Relaxed structures: C6H4BBrO2

Biaxial strain was applied to C6H4BBrO2 in the (001) plane. Positive strain is tensile. The atoms and the rest of the lattice relaxed, so that the only stress is the imposed one.

C6H4BBrO2 (C2/c), relaxed in HSE06+D3 (VASP):
{"group": "C2/c", "cell": {"a": 10.687, "b": 10.097, "c": 7.296, "beta": 119.83}, "sites": [["B", "4e", 0, 0.2838, 0.75], ["Br", "4e", 0, 0.0964, 0.75], ["C", "8f", 0.0696, 0.4882, 0.766], ["C", "8f", 0.0696, 0.2789, 0.2653], ["C", "8f", 0.1428, 0.3966, 0.2819], ["H", "8f", 0.1239, 0.1862, 0.2771], ["H", "8f", 0.2491, 0.1028, 0.695], ["O", "8f", 0.1151, 0.3591, 0.7768]]}

C6H4BBrO2 (C2/c), relaxed in rVV10 (our DFT code):
{"group": "C2/c", "cell": {"a": 10.552, "b": 9.988, "c": 7.135, "beta": 120.52}, "sites": [["B", "4e", 0, 0.2799, 0.75], ["Br", "4e", 0, 0.0878, 0.75], ["C", "8f", 0.0711, 0.2743, 0.2653], ["C", "8f", 0.0712, 0.4884, 0.7665], ["C", "8f", 0.1459, 0.3943, 0.2826], ["H", "8f", 0.1267, 0.18, 0.2774], ["H", "8f", 0.2437, 0.105, 0.6937], ["O", "8f", 0.1184, 0.3563, 0.7781]]}

C6H4BBrO2 (C2/c), relaxed in r2SCAN+D3(BJ) (our DFT code):
{"group": "C2/c", "cell": {"a": 10.649, "b": 9.992, "c": 7.121, "beta": 120.3}, "sites": [["B", "4e", 0, 0.2816, 0.75], ["Br", "4e", 0, 0.0916, 0.75], ["C", "8f", 0.07, 0.2762, 0.2655], ["C", "8f", 0.0701, 0.488, 0.7665], ["C", "8f", 0.1438, 0.3955, 0.2826], ["H", "8f", 0.1247, 0.1826, 0.2776], ["H", "8f", 0.2476, 0.1039, 0.6936], ["O", "8f", 0.1162, 0.3574, 0.7779]]}

C6H4BBrO2 (C2/c), -0.75% biaxial strain in the (001) plane, relaxed in HSE06+D3 (VASP):
{"group": "C2/c", "cell": {"a": 10.585, "b": 10.032, "c": 7.284, "beta": 119.29}, "sites": [["B", "4e", 0, 0.2836, 0.75], ["Br", "4e", 0, 0.095, 0.75], ["C", "8f", 0.0701, 0.4891, 0.7656], ["C", "8f", 0.0701, 0.2765, 0.2649], ["C", "8f", 0.1438, 0.3949, 0.2812], ["H", "8f", 0.125, 0.1833, 0.2765], ["H", "8f", 0.2474, 0.1045, 0.696], ["O", "8f", 0.1158, 0.3593, 0.7761]]}

C6H4BBrO2 (C2/c), -0.75% biaxial strain in the (001) plane, relaxed in rVV10 (our DFT code):
{"group": "C2/c", "cell": {"a": 10.466, "b": 9.913, "c": 7.11, "beta": 119.91}, "sites": [["B", "4e", 0, 0.2808, 0.75], ["Br", "4e", 0, 0.0874, 0.75], ["C", "8f", 0.0714, 0.2701, 0.2647], ["C", "8f", 0.0714, 0.4908, 0.7657], ["C", "8f", 0.1465, 0.391, 0.2812], ["H", "8f", 0.1274, 0.1753, 0.2764], ["H", "8f", 0.2427, 0.1084, 0.6958], ["O", "8f", 0.1188, 0.3578, 0.7767]]}

C6H4BBrO2 (C2/c), -0.75% biaxial strain in the (001) plane, relaxed in r2SCAN+D3(BJ) (our DFT code):
{"group": "C2/c", "cell": {"a": 10.572, "b": 9.921, "c": 7.109, "beta": 119.96}, "sites": [["B", "4e", 0, 0.2814, 0.75], ["Br", "4e", 0, 0.0902, 0.75], ["C", "8f", 0.0704, 0.2733, 0.2651], ["C", "8f", 0.0704, 0.4893, 0.766], ["C", "8f", 0.1444, 0.3933, 0.2817], ["H", "8f", 0.1254, 0.1791, 0.2769], ["H", "8f", 0.2465, 0.1061, 0.695], ["O", "8f", 0.1167, 0.3578, 0.777]]}

C6H4BBrO2 (C2/c), -1.5% biaxial strain in the (001) plane, relaxed in HSE06+D3 (VASP):
{"group": "C2/c", "cell": {"a": 10.508, "b": 9.957, "c": 7.291, "beta": 119.01}, "sites": [["B", "4e", 0, 0.2823, 0.75], ["Br", "4e", 0, 0.0924, 0.75], ["C", "8f", 0.0705, 0.4894, 0.7653], ["C", "8f", 0.0705, 0.2745, 0.2647], ["C", "8f", 0.1446, 0.3938, 0.2808], ["H", "8f", 0.1259, 0.1807, 0.2763], ["H", "8f", 0.2459, 0.1056, 0.6965], ["O", "8f", 0.1165, 0.3585, 0.7757]]}

C6H4BBrO2 (C2/c), -1.5% biaxial strain in the (001) plane, relaxed in rVV10 (our DFT code):
{"group": "C2/c", "cell": {"a": 10.389, "b": 9.839, "c": 7.123, "beta": 119.67}, "sites": [["B", "4e", 0, 0.2786, 0.75], ["Br", "4e", 0, 0.084, 0.75], ["C", "8f", 0.0718, 0.2692, 0.2645], ["C", "8f", 0.0719, 0.49, 0.7656], ["C", "8f", 0.1474, 0.3909, 0.2809], ["H", "8f", 0.1284, 0.1738, 0.2761], ["H", "8f", 0.2411, 0.1084, 0.6962], ["O", "8f", 0.1197, 0.356, 0.7765]]}

C6H4BBrO2 (C2/c), -1.5% biaxial strain in the (001) plane, relaxed in r2SCAN+D3(BJ) (our DFT code):
{"group": "C2/c", "cell": {"a": 10.495, "b": 9.846, "c": 7.105, "beta": 119.64}, "sites": [["B", "4e", 0, 0.2801, 0.75], ["Br", "4e", 0, 0.0876, 0.75], ["C", "8f", 0.0708, 0.2714, 0.2649], ["C", "8f", 0.0708, 0.4894, 0.7657], ["C", "8f", 0.1452, 0.3924, 0.2813], ["H", "8f", 0.1263, 0.1766, 0.2767], ["H", "8f", 0.245, 0.1071, 0.6955], ["O", "8f", 0.1173, 0.3569, 0.7765]]}

C6H4BBrO2 (C2/c), -2.25% biaxial strain in the (001) plane, relaxed in HSE06+D3 (VASP):
{"group": "C2/c", "cell": {"a": 10.429, "b": 9.881, "c": 7.289, "beta": 118.6}, "sites": [["B", "4e", 0, 0.2812, 0.75], ["Br", "4e", 0, 0.09, 0.75], ["C", "8f", 0.0708, 0.4898, 0.7649], ["C", "8f", 0.0709, 0.2723, 0.2643], ["C", "8f", 0.1453, 0.3925, 0.28], ["H", "8f", 0.1266, 0.1779, 0.2756], ["H", "8f", 0.2446, 0.1069, 0.6978], ["O", "8f", 0.1171, 0.358, 0.775]]}

C6H4BBrO2 (C2/c), -2.25% biaxial strain in the (001) plane, relaxed in rVV10 (our DFT code):
{"group": "C2/c", "cell": {"a": 10.311, "b": 9.764, "c": 7.13, "beta": 119.39}, "sites": [["B", "4e", 0, 0.2769, 0.75], ["Br", "4e", 0, 0.0811, 0.75], ["C", "8f", 0.0723, 0.2677, 0.2644], ["C", "8f", 0.0723, 0.4897, 0.7654], ["C", "8f", 0.1483, 0.3904, 0.2807], ["H", "8f", 0.1295, 0.1717, 0.276], ["H", "8f", 0.2394, 0.1089, 0.6964], ["O", "8f", 0.1205, 0.3547, 0.7764]]}

C6H4BBrO2 (C2/c), -2.25% biaxial strain in the (001) plane, relaxed in r2SCAN+D3(BJ) (our DFT code):
{"group": "C2/c", "cell": {"a": 10.415, "b": 9.771, "c": 7.116, "beta": 119.43}, "sites": [["B", "4e", 0, 0.279, 0.75], ["Br", "4e", 0, 0.0852, 0.75], ["C", "8f", 0.0712, 0.2693, 0.2645], ["C", "8f", 0.0712, 0.4898, 0.7654], ["C", "8f", 0.146, 0.3911, 0.2805], ["H", "8f", 0.1272, 0.1739, 0.276], ["H", "8f", 0.2435, 0.1083, 0.6967], ["O", "8f", 0.1181, 0.3563, 0.776]]}

C6H4BBrO2 (C2/c), -2.25% biaxial strain in the (001) plane, other dimensions held, relaxed in HSE06+D3 (VASP):
{"group": "C2/c", "cell": {"a": 10.43, "b": 9.881, "c": 7.259, "beta": 119.2}, "sites": [["B", "4e", 0, 0.2813, 0.75], ["Br", "4e", 0, 0.0901, 0.75], ["C", "8f", 0.0709, 0.2723, 0.2643], ["C", "8f", 0.071, 0.4898, 0.7651], ["C", "8f", 0.1455, 0.3925, 0.2802], ["H", "8f", 0.1268, 0.1778, 0.2756], ["H", "8f", 0.2443, 0.1069, 0.6975], ["O", "8f", 0.1174, 0.3581, 0.7755]]}

C6H4BBrO2 (C2/c), -2.25% biaxial strain in the (001) plane, other dimensions held, relaxed in rVV10 (our DFT code):
{"group": "C2/c", "cell": {"a": 10.312, "b": 9.764, "c": 7.092, "beta": 119.96}, "sites": [["B", "4e", 0, 0.2772, 0.75], ["Br", "4e", 0, 0.0814, 0.75], ["C", "8f", 0.0723, 0.2674, 0.2643], ["C", "8f", 0.0724, 0.4901, 0.7656], ["C", "8f", 0.1485, 0.39, 0.2807], ["H", "8f", 0.1295, 0.1714, 0.2758], ["H", "8f", 0.2392, 0.1093, 0.6965], ["O", "8f", 0.1207, 0.3551, 0.7767]]}

C6H4BBrO2 (C2/c), -2.25% biaxial strain in the (001) plane, other dimensions held, relaxed in r2SCAN+D3(BJ) (our DFT code):
{"group": "C2/c", "cell": {"a": 10.416, "b": 9.771, "c": 7.078, "beta": 119.84}, "sites": [["B", "4e", 0, 0.2792, 0.75], ["Br", "4e", 0, 0.0855, 0.75], ["C", "8f", 0.0712, 0.2691, 0.2646], ["C", "8f", 0.0713, 0.49, 0.7656], ["C", "8f", 0.1462, 0.3909, 0.2809], ["H", "8f", 0.1273, 0.1737, 0.2761], ["H", "8f", 0.2433, 0.1085, 0.6962], ["O", "8f", 0.1183, 0.3566, 0.7766]]}
